Relaxed structures: Bi2YS4Cl

Hydrostatic pressure was applied to Bi2YS4Cl. The atoms and the lattice relaxed at each pressure.

Bi2YS4Cl (C2/m), at 0.5 GPa, relaxed in r2SCAN (VASP):
{"group": "C2/m", "cell": {"a": 12.762, "b": 3.97, "c": 8.497, "beta": 114.58}, "sites": [["Bi", "4i", 0.2073, 0, 0.7211], ["Cl", "2d", 0, 0.5, 0.5], ["S", "4i", 0.1281, 0.5, 0.9458], ["S", "4i", 0.1679, 0, 0.3268], ["Y", "2a", 0, 0, 0]]}

Bi2YS4Cl (C2/m), at 0.5 GPa, relaxed in PBEsol (VASP):
{"group": "C2/m", "cell": {"a": 12.539, "b": 3.926, "c": 8.269, "beta": 113.6}, "sites": [["Bi", "4i", 0.2041, 0, 0.716], ["Cl", "2d", 0, 0.5, 0.5], ["S", "4i", 0.1292, 0.5, 0.9427], ["S", "4i", 0.1652, 0, 0.3303], ["Y", "2a", 0, 0, 0]]}

Bi2YS4Cl (C2/m), at 1 GPa, relaxed in r2SCAN (VASP):
{"group": "C2/m", "cell": {"a": 12.705, "b": 3.962, "c": 8.429, "beta": 114.23}, "sites": [["Bi", "4i", 0.2067, 0, 0.7195], ["Cl", "2d", 0, 0.5, 0.5], ["S", "4i", 0.1285, 0.5, 0.9453], ["S", "4i", 0.1671, 0, 0.3278], ["Y", "2a", 0, 0, 0]]}

Bi2YS4Cl (C2/m), at 1 GPa, relaxed in PBEsol (VASP):
{"group": "C2/m", "cell": {"a": 12.49, "b": 3.917, "c": 8.238, "beta": 113.45}, "sites": [["Bi", "4i", 0.2037, 0, 0.7153], ["Cl", "2d", 0, 0.5, 0.5], ["S", "4i", 0.1293, 0.5, 0.9422], ["S", "4i", 0.1647, 0, 0.3307], ["Y", "2a", 0, 0, 0]]}

Bi2YS4Cl (C2/m), at 1.5 GPa, relaxed in r2SCAN (VASP):
{"group": "C2/m", "cell": {"a": 12.654, "b": 3.954, "c": 8.379, "beta": 113.98}, "sites": [["Bi", "4i", 0.2061, 0, 0.7183], ["Cl", "2d", 0, 0.5, 0.5], ["S", "4i", 0.1288, 0.5, 0.9448], ["S", "4i", 0.1665, 0, 0.3285], ["Y", "2a", 0, 0, 0]]}

Bi2YS4Cl (C2/m), at 1.5 GPa, relaxed in PBEsol (VASP):
{"group": "C2/m", "cell": {"a": 12.442, "b": 3.909, "c": 8.208, "beta": 113.32}, "sites": [["Bi", "4i", 0.2032, 0, 0.7148], ["Cl", "2d", 0, 0.5, 0.5], ["S", "4i", 0.1295, 0.5, 0.9417], ["S", "4i", 0.1642, 0, 0.3311], ["Y", "2a", 0, 0, 0]]}
